Relaxed structures: Ni3CuAl6

Shear strain was applied to Ni3CuAl6 between [1-100] and [0001]. The strain is the decrease of the right angle between them, in hundredths of a radian. Only the atoms relaxed in the strained cells.

Ni3CuAl6 (P3m1), relaxed in PBEsol (VASP):
{"group": "P3m1", "cell": {"a": 4.034, "c": 9.743}, "sites": [["Al", "1a", 0, 0, 0.1796], ["Al", "1a", 0, 0, 0.6699], ["Al", "1b", "1/3", "2/3", 0.0165], ["Al", "1b", "1/3", "2/3", 0.4973], ["Al", "1c", "2/3", "1/3", 0.3235], ["Al", "1c", "2/3", "1/3", 0.8197], ["Cu", "1a", 0, 0, 0.9255], ["Ni", "1a", 0, 0, 0.4254], ["Ni", "1c", "2/3", "1/3", 0.0705], ["Ni", "1c", "2/3", "1/3", 0.5722]]}

Ni3CuAl6 (P3m1), relaxed in SOGGA (VASP):
{"group": "P3m1", "cell": {"a": 4.026, "c": 9.733}, "sites": [["Al", "1a", 0, 0, 0.1797], ["Al", "1a", 0, 0, 0.6702], ["Al", "1b", "1/3", "2/3", 0.0162], ["Al", "1b", "1/3", "2/3", 0.4972], ["Al", "1c", "2/3", "1/3", 0.3233], ["Al", "1c", "2/3", "1/3", 0.8196], ["Cu", "1a", 0, 0, 0.9262], ["Ni", "1a", 0, 0, 0.4259], ["Ni", "1c", "2/3", "1/3", 0.0701], ["Ni", "1c", "2/3", "1/3", 0.5717]]}

Ni3CuAl6 (P3m1), +0.75% shear strain between [1-100] and [0001], relaxed in r2SCAN (VASP):
{"group": "Cm", "cell": {"a": 6.986, "b": 4.033, "c": 9.746, "beta": 90.43}, "sites": [["Al", "2a", 0.0003, 0, 0.6693], ["Al", "2a", 0.1665, 0.5, 0.0168], ["Al", "2a", 0.1667, 0.5, 0.4972], ["Al", "2a", 0.3332, 0, 0.3239], ["Al", "2a", 0.3333, 0, 0.8199], ["Al", "2a", 0.5, 0.5, 0.1793], ["Cu", "2a", 0.4998, 0.5, 0.925], ["Ni", "2a", 0.3334, 0, 0.0708], ["Ni", "2a", 0.3336, 0, 0.5728], ["Ni", "2a", 0.4998, 0.5, 0.4249]]}

Ni3CuAl6 (P3m1), +0.75% shear strain between [1-100] and [0001], relaxed in PBEsol (VASP):
{"group": "Cm", "cell": {"a": 6.986, "b": 4.034, "c": 9.743, "beta": 90.43}, "sites": [["Al", "2a", 0.0003, 0, 0.6699], ["Al", "2a", 0.1665, 0.5, 0.0165], ["Al", "2a", 0.1667, 0.5, 0.4973], ["Al", "2a", 0.3332, 0, 0.3235], ["Al", "2a", 0.3333, 0, 0.8197], ["Al", "2a", 0.5, 0.5, 0.1796], ["Cu", "2a", 0.4998, 0.5, 0.9255], ["Ni", "2a", 0.3334, 0, 0.0705], ["Ni", "2a", 0.3336, 0, 0.5722], ["Ni", "2a", 0.4998, 0.5, 0.4254]]}

Ni3CuAl6 (P3m1), +0.75% shear strain between [1-100] and [0001], relaxed in SOGGA (VASP):
{"group": "Cm", "cell": {"a": 6.973, "b": 4.026, "c": 9.733, "beta": 90.43}, "sites": [["Al", "2a", 0.0003, 0, 0.6702], ["Al", "2a", 0.1665, 0.5, 0.0162], ["Al", "2a", 0.1667, 0.5, 0.4972], ["Al", "2a", 0.3332, 0, 0.3233], ["Al", "2a", 0.3333, 0, 0.8196], ["Al", "2a", 0.5, 0.5, 0.1797], ["Cu", "2a", 0.4998, 0.5, 0.9261], ["Ni", "2a", 0.3334, 0, 0.0701], ["Ni", "2a", 0.3336, 0, 0.5717], ["Ni", "2a", 0.4998, 0.5, 0.4259]]}

Ni3CuAl6 (P3m1), +1.5% shear strain between [1-100] and [0001], relaxed in r2SCAN (VASP):
{"group": "Cm", "cell": {"a": 6.986, "b": 4.033, "c": 9.746, "beta": 90.86}, "sites": [["Al", "2a", 0.0006, 0, 0.6693], ["Al", "2a", 0.1664, 0.5, 0.0168], ["Al", "2a", 0.1668, 0.5, 0.4972], ["Al", "2a", 0.3331, 0, 0.3239], ["Al", "2a", 0.3333, 0, 0.8199], ["Al", "2a", 0.4999, 0.5, 0.1793], ["Cu", "2a", 0.4995, 0.5, 0.925], ["Ni", "2a", 0.3335, 0, 0.0708], ["Ni", "2a", 0.3339, 0, 0.5728], ["Ni", "2a", 0.4996, 0.5, 0.4249]]}

Ni3CuAl6 (P3m1), +1.5% shear strain between [1-100] and [0001], relaxed in PBEsol (VASP):
{"group": "Cm", "cell": {"a": 6.987, "b": 4.034, "c": 9.743, "beta": 90.86}, "sites": [["Al", "2a", 0.0007, 0, 0.6699], ["Al", "2a", 0.1664, 0.5, 0.0165], ["Al", "2a", 0.1668, 0.5, 0.4973], ["Al", "2a", 0.3331, 0, 0.3235], ["Al", "2a", 0.3333, 0, 0.8197], ["Al", "2a", 0.4999, 0.5, 0.1796], ["Cu", "2a", 0.4995, 0.5, 0.9255], ["Ni", "2a", 0.3335, 0, 0.0705], ["Ni", "2a", 0.3339, 0, 0.5722], ["Ni", "2a", 0.4996, 0.5, 0.4254]]}

Ni3CuAl6 (P3m1), +1.5% shear strain between [1-100] and [0001], relaxed in SOGGA (VASP):
{"group": "Cm", "cell": {"a": 6.974, "b": 4.026, "c": 9.734, "beta": 90.86}, "sites": [["Al", "2a", 0.0006, 0, 0.6702], ["Al", "2a", 0.1664, 0.5, 0.0162], ["Al", "2a", 0.1668, 0.5, 0.4972], ["Al", "2a", 0.3331, 0, 0.3233], ["Al", "2a", 0.3333, 0, 0.8196], ["Al", "2a", 0.5, 0.5, 0.1797], ["Cu", "2a", 0.4995, 0.5, 0.9261], ["Ni", "2a", 0.3336, 0, 0.0701], ["Ni", "2a", 0.3339, 0, 0.5717], ["Ni", "2a", 0.4996, 0.5, 0.4259]]}

Ni3CuAl6 (P3m1), +2.25% shear strain between [1-100] and [0001], relaxed in r2SCAN (VASP):
{"group": "Cm", "cell": {"a": 6.986, "b": 4.033, "c": 9.746, "beta": 91.29}, "sites": [["Al", "2a", 0.0009, 0, 0.6693], ["Al", "2a", 0.1662, 0.5, 0.0168], ["Al", "2a", 0.1668, 0.5, 0.4972], ["Al", "2a", 0.333, 0, 0.3239], ["Al", "2a", 0.3333, 0, 0.8199], ["Al", "2a", 0.4999, 0.5, 0.1793], ["Cu", "2a", 0.4993, 0.5, 0.925], ["Ni", "2a", 0.3336, 0, 0.0708], ["Ni", "2a", 0.3342, 0, 0.5728], ["Ni", "2a", 0.4995, 0.5, 0.4249]]}

Ni3CuAl6 (P3m1), +2.25% shear strain between [1-100] and [0001], relaxed in PBEsol (VASP):
{"group": "Cm", "cell": {"a": 6.987, "b": 4.034, "c": 9.744, "beta": 91.29}, "sites": [["Al", "2a", 0.001, 0, 0.6699], ["Al", "2a", 0.1662, 0.5, 0.0165], ["Al", "2a", 0.1668, 0.5, 0.4973], ["Al", "2a", 0.3329, 0, 0.3235], ["Al", "2a", 0.3333, 0, 0.8197], ["Al", "2a", 0.4999, 0.5, 0.1796], ["Cu", "2a", 0.4993, 0.5, 0.9255], ["Ni", "2a", 0.3337, 0, 0.0705], ["Ni", "2a", 0.3342, 0, 0.5722], ["Ni", "2a", 0.4994, 0.5, 0.4254]]}

Ni3CuAl6 (P3m1), +2.25% shear strain between [1-100] and [0001], relaxed in SOGGA (VASP):
{"group": "Cm", "cell": {"a": 6.974, "b": 4.026, "c": 9.734, "beta": 91.29}, "sites": [["Al", "2a", 0.0009, 0, 0.6702], ["Al", "2a", 0.1662, 0.5, 0.0162], ["Al", "2a", 0.1668, 0.5, 0.4972], ["Al", "2a", 0.333, 0, 0.3233], ["Al", "2a", 0.3332, 0, 0.8196], ["Al", "2a", 0.4999, 0.5, 0.1797], ["Cu", "2a", 0.4992, 0.5, 0.9261], ["Ni", "2a", 0.3337, 0, 0.0701], ["Ni", "2a", 0.3342, 0, 0.5717], ["Ni", "2a", 0.4994, 0.5, 0.4259]]}
